Relaxed structures: La3CrAl3Ge2

Films of La3CrAl3Ge2 with (10-10) faces were cut to different thicknesses. Each has the bulk's composition, and bare surfaces. Indices refer to the conventional cell of the ordered crystal (P-62m). The in-plane lattice was held at the bulk's, and all atoms relaxed.

La3CrAl3Ge2 (P-62m), spin-polarized, relaxed in PBEsol:
{"group": "P-62m", "cell": {"a": 7.158, "c": 4.428}, "sites": [["Al", "3g", 0, 0.7692, 0.5], ["Cr", "1a", 0, 0, 0], ["Ge", "2d", "1/3", "2/3", 0.5], ["La", "3f", 0, 0.406, 0]]}

The (10-10) surface of La3CrAl3Ge2 (P-62m), 6.2 Å film, spin-polarized, relaxed in r2SCAN:
9
Lattice="7.2772 0 0 0 4.4776 0 0 0 18.037" pbc="T T F"
La 2.126 0 6.412
Ge 0.121 2.239 6.934
Al 4.509 2.239 7.639
Cr 3.549 0 9.018
La 6.593 0 9.018
Al 1.817 2.239 9.018
Al 4.509 2.239 10.397
Ge 0.121 2.239 11.103
La 2.126 0 11.625

The (10-10) surface of La3CrAl3Ge2 (P-62m), 6.2 Å film, spin-polarized, relaxed in PBEsol:
9
Lattice="7.1579 0 0 0 4.4282 0 0 0 18.037" pbc="T T F"
La 2.119 0 6.502
Ge 0.097 2.214 6.945
Al 4.426 2.214 7.673
Cr 3.509 0 9.018
La 6.465 0 9.018
Al 1.795 2.214 9.018
Al 4.426 2.214 10.364
Ge 0.097 2.214 11.092
La 2.119 0 11.535

The (10-10) surface of La3CrAl3Ge2 (P-62m), 12.4 Å film, spin-polarized, relaxed in r2SCAN:
18
Lattice="7.2772 0 0 0 4.4776 0 0 0 24.2359" pbc="T T F"
La 2.201 0 6.403
Ge 0.153 2.239 6.887
Al 4.468 2.239 7.658
La 6.598 0 8.857
Al 1.877 2.239 8.941
Cr 3.605 0 9.055
Al 4.481 2.239 10.461
Ge 7.259 2.239 11.055
La 2.104 0 11.578
La 5.743 0 12.658
Ge 3.62 2.239 13.181
Al 0.843 2.239 13.775
Cr 7.244 0 15.181
Al 5.516 2.239 15.295
La 2.959 0 15.379
Al 0.83 2.239 16.578
Ge 3.792 2.239 17.349
La 5.84 0 17.833

The (10-10) surface of La3CrAl3Ge2 (P-62m), 12.4 Å film, spin-polarized, relaxed in PBEsol:
18
Lattice="7.1579 0 0 0 4.4282 0 0 0 24.2359" pbc="T T F"
La 2.144 0 6.568
Ge 0.112 2.214 6.979
Al 4.398 2.214 7.793
La 6.467 0 8.944
Al 1.862 2.214 9.02
Cr 3.544 0 9.132
Al 4.412 2.214 10.524
Ge 0.001 2.214 11.076
La 2.112 0 11.552
La 5.691 0 12.684
Ge 3.58 2.214 13.16
Al 0.833 2.214 13.712
Cr 7.123 0 15.104
Al 5.441 2.214 15.216
La 2.888 0 15.292
Al 0.819 2.214 16.443
Ge 3.691 2.214 17.257
La 5.723 0 17.668

The (10-10) surface of La3CrAl3Ge2 (P-62m), 18.6 Å film, spin-polarized, relaxed in r2SCAN:
27
Lattice="7.2772 0 0 0 4.4776 0 0 0 30.4348" pbc="T T F"
La 2.219 0 6.352
Ge 0.169 2.239 6.831
Al 4.489 2.239 7.594
La 6.611 0 8.801
Al 1.893 2.239 8.89
Cr 3.62 0 8.996
Al 4.493 2.239 10.391
Ge 7.265 2.239 11.007
La 2.112 0 11.508
La 5.76 0 12.613
Ge 3.614 2.239 13.125
Al 0.805 2.239 13.751
La 2.963 0 15.217
Cr 7.248 0 15.217
Al 5.573 2.239 15.217
Al 0.805 2.239 16.684
Ge 3.614 2.239 17.31
La 5.76 0 17.822
La 2.112 0 18.926
Ge 7.265 2.239 19.428
Al 4.493 2.239 20.044
Cr 3.62 0 21.439
Al 1.893 2.239 21.545
La 6.611 0 21.634
Al 4.489 2.239 22.84
Ge 0.169 2.239 23.604
La 2.219 0 24.083

The (10-10) surface of La3CrAl3Ge2 (P-62m), 18.6 Å film, spin-polarized, relaxed in PBEsol:
27
Lattice="7.1579 0 0 0 4.4282 0 0 0 30.4348" pbc="T T F"
La 2.148 0 6.568
Ge 0.117 2.214 6.978
Al 4.399 2.214 7.787
La 6.465 0 8.94
Al 1.859 2.214 9.026
Cr 3.55 0 9.135
Al 4.416 2.214 10.517
Ge 0.001 2.214 11.084
La 2.108 0 11.549
La 5.707 0 12.694
Ge 3.576 2.214 13.162
Al 0.818 2.214 13.78
La 2.907 0 15.217
Cr 7.151 0 15.217
Al 5.512 2.214 15.217
Al 0.818 2.214 16.655
Ge 3.576 2.214 17.273
La 5.707 0 17.741
La 2.108 0 18.886
Ge 0.001 2.214 19.351
Al 4.416 2.214 19.918
Cr 3.55 0 21.3
Al 1.859 2.214 21.409
La 6.465 0 21.495
Al 4.399 2.214 22.648
Ge 0.117 2.214 23.457
La 2.148 0 23.867
